Crystal record: ErPtFeGe2 (P21/m)

The starting structure is that of CaPt2Ge2 (P21), with Ca replaced by Er, and the Pt on one of its sites replaced by Fe.

Method
VASP relaxed the atoms and the lattice in PBE, with PBE PAW potentials (Fe_pv, Ge_d, Er_3, Pt), a 520 eV cutoff, Gaussian smearing of 0.1 eV and 7×7×1 k-points along the computed cell's own vectors. The spins are collinear and spin–orbit coupling is left out, so no moment has an orbital part. An atom's moment is the part within a sphere round it, so the atoms' moments needn't add up to the cell's. In a test, such moments on V to Ni lay typically 0.2 to 0.4 μB from measured ordered moments. In a test, a search of spin orders like the one below ended with antiparallel spins for three in four known antiferromagnets, and with parallel ones for seven in eight ferromagnets.

Computing times, on virtual CPUs of a shared server
Method | k-points | Work | Runs | Total CPU time
PBE (VASP) | 7×7×1 | 1 cell of 20 atoms, relaxed | 13 | 6.7 h
A total includes any relaxation, mostly from another method's geometry, and further runs for band edges, spin states, other properties or references, whose cells and meshes can differ.

The 4f electrons of Er are frozen in the core, as in Er³⁺, so no computed moment includes theirs. By Hund's rules the free ion has 9 μB, from spin and orbit together, and a crystal's field can lower that. The PBE formation energy is against the pure elements, each relaxed by the same method, and has no fitted corrections. In a test on known compounds, such values lay typically 0.05 eV per atom from measured enthalpies, and over 0.18 in one case of ten. It doesn't show whether the crystal is stable against other compounds.

Structure
The crystal is monoclinic (P21/m). Its 20-atom cell in POSCAR format:
ErPtFeGe2
1.0
3.9083 0 0.0155
0 3.909 0
0.0527 0 22.8398
Fe Ge Er Pt
4 8 4 4
Direct
0.2403 0.2544 0.25
0.7597 0.7544 0.25
0.2403 0.2544 0.75
0.7597 0.7544 0.75
0.2575 0.7544 0.3135
0.7495 0.7544 0
0.2505 0.2544 0.5
0.7425 0.2544 0.1865
0.2575 0.7544 0.8135
0.7495 0.7544 0.5
0.2505 0.2544 0
0.7425 0.2544 0.6865
0.7546 0.2544 0.3669
0.2454 0.7544 0.1331
0.7546 0.2544 0.8669
0.2454 0.7544 0.6331
0.2516 0.7544 0.4223
0.7484 0.2544 0.0777
0.2516 0.7544 0.9223
0.7484 0.2544 0.5777

Spin moments in μB, without the 4f electrons of Er, in the same order of atoms:
PBE: 1.77 1.77 −1.77 −1.77 −0.07 0.00 0.00 −0.07 0.07 0.00 0.00 0.07 0.00 0.00 0.00 0.00 −0.01 −0.01 0.01 0.01

Results
Net spin moment of the 20-atom cell, without the 4f electrons of Er: PBE gives 0.00 μB
Formation energy: PBE gives −0.638 eV/atom
Volume: PBE gives 17.45 Å³ per atom

In PBE the state given has antiparallel spins that cancel, and no gap or one of under 0.1 eV. Its spins started with sizes of 3 μB on Fe. The cell was doubled to hold this order. The crystal was first relaxed from a start with parallel spins, and two other patterns of signs were then tried at that geometry. The lower lay 4 meV per atom of Fe below the first state, so it was relaxed in its turn and is the one given. The first had parallel spins, with a net moment of 6.45 μB for this cell. So small a difference leaves the true order open. The relaxation kept the symmetry of the atoms and their starting spins. Any distortions of under 0.02 Å were then averaged out. The crystal started in the space group P21 and ended in P21/m. That change may belong to this one state at 0 K, and need not be seen in a sample.